Computed properties of BaRh2GeAs (I4mm)

This crystal was derived from BaRh2SnAs (I4mm) by replacing Sn by Ge.

How was it computed?
The geometry is from r2SCAN (our DFT code, 500 eV cutoff) under symmetry constraints. Values from the hybrid HSE06 (our DFT code) follow a separate relaxation.

Computing times, on virtual CPUs of a shared AMD EPYC server
Method | k-points | One run
r2SCAN (our DFT code) | 10×10×10 | 1.8 min on 1 CPU
TM (VASP) | 10×10×10 | not given
r2SCAN+SOC (our DFT code) | 10×10×10 | 2 min on 2 CPUs
HSE06 (our DFT code) | 8×8×8 | 82 s on 6 CPUs
HSE12 (our DFT code) | 8×8×8 | 89 s on 6 CPUs
One run is the wall time to compute the 5-atom cell from scratch, at fixed geometry with those k-points, plus any analysis of its bands, orbitals and charges, which differs between methods.

The plasma energy is the unscreened one, from the bands' slopes on the Fermi surface, which was sampled on a fine grid of its own, and not on the k-mesh. It is not the plasmon's energy, which is shifted by transitions between bands. Among metals that have been measured, Drude fits to optical data mostly come within 10% of such values for simple and noble metals. They are up to about 40% lower for transition metals and their compounds, and lower still for strongly correlated ones. The mean over directions is a root mean square. The resistivity is only the part that phonons cause in a perfect, ordered crystal, by the Boltzmann equation with harmonic phonons and no thermal expansion. In tests, half of 74 compounds measured 1.1 to 2 times r2SCAN's value, or 1.2 to 2.1 times PBEsol's, in part from their defects. A quarter measured more, carbides often several times as much, and a few about a third less than was computed. The mean over directions is the inverse of the mean conductivity, and is near a polycrystal's value. HSE06 tends to make a metal's bands too wide and its moments too large, so a GGA is often nearer to measurement.

Where are the atoms?
The crystal is tetragonal (I4mm). Its primitive cell in fractional coordinates:
a, b, c = 4.093, 4.093, 7.073 Å; α, β, γ = 106.82°, 106.82°, 90°
As 0.3656 0.3656 0.7312
Rh 0.7642 0.2642 0.5285
Rh 0.2642 0.7642 0.5285
Ge 0.6615 0.6615 0.323
Ba 0.0103 0.0103 0.0207

What is known of its stability?
At 0 K, r2SCAN finds no imaginary vibration in a supercell of 135 atoms.

What does the calculation predict?
Formation energy (eV/atom): r2SCAN gives −0.897, HSE06 gives −0.969
Volume per atom (Å³): r2SCAN gives 21.63, HSE06 gives 21.35
Resistivity from phonons at 300 K (mean over directions), in μΩ cm: r2SCAN gives 39.4
Drude plasma energy (mean over directions), in eV: r2SCAN gives 3.46

It has no band gap in r2SCAN. It has none in HSE06 or HSE12 either.